Computed properties of La2NbCrGe6 (P-3m1)

La2NbCrGe6 was derived from LaCrGe3 (P63/mmc) by replacing 50% of the Cr by Nb in an ordered pattern.

Structure relaxed by PBEsol in the program Quantum ESPRESSO. Also run on that structure: r2SCAN (VASP). Relaxed separately: the machine-learned potential SevenNet-0.

Computing times, on virtual CPUs of a shared Intel Xeon server
Method | k-points | One run
PBEsol (Quantum ESPRESSO) | 6×6×5 | 98 s on 8 CPUs
r2SCAN (VASP) | 6×6×5 | not given
SevenNet-0 | n/a | under 1 s on 1 CPU
One run is the wall time to compute the 10-atom cell from scratch, at fixed geometry with those k-points, plus any analysis of its bands, orbitals and charges, which differs between methods.

The properties listed below are for a state with no moment on Cr. The density of states is a broadened average over interpolated bands, and can be 20% or more from the value at the Fermi level itself.

The crystal is trigonal (P-3m1). Its primitive cell in extended XYZ format, in Å:
10
Lattice="6.2436 0 0 -3.1218 5.4071 0 0 0 5.6656" pbc="T T T"
Nb 0 0 0
Cr 0 0 2.833
Ge 3.122 3.291 4.122
Ge 1.832 1.058 4.122
Ge 4.411 1.058 4.122
Ge 0 2.116 1.544
Ge 1.289 4.349 1.544
Ge -1.289 4.349 1.544
La 3.122 1.802 1.319
La 0 3.605 4.347

Property | Method and value
Formation energy (eV/atom) | PBEsol gives −0.581, SevenNet-0 gives −0.587
Volume per atom (Å³) | PBEsol gives 19.13, SevenNet-0 gives 20.15
Bulk modulus (GPa) | SevenNet-0 gives 92
Density of states within 0.4 eV of E_F (states/eV per atom) | PBEsol gives 0.45, r2SCAN gives 0.41
Shear modulus (GPa) | SevenNet-0 gives 34
Debye temperature from elasticity (K) | SevenNet-0 gives 270

It has no band gap in PBEsol. Local-orbital PBEsol in the program CP2K disagrees on the shear modulus, giving 68 GPa. PBEsol in the program GPAW has no result, as it didn't converge within the allowed steps. LDA in the program GPAW has no result, as it didn't converge within the allowed steps.

At 0 K, local-orbital PBEsol in the program CP2K finds no imaginary vibration at the zone centre. Its PBEsol energy of mixing from LaCrGe3 and LaNbGe3 in the P63/mmc structure is +8 meV/atom.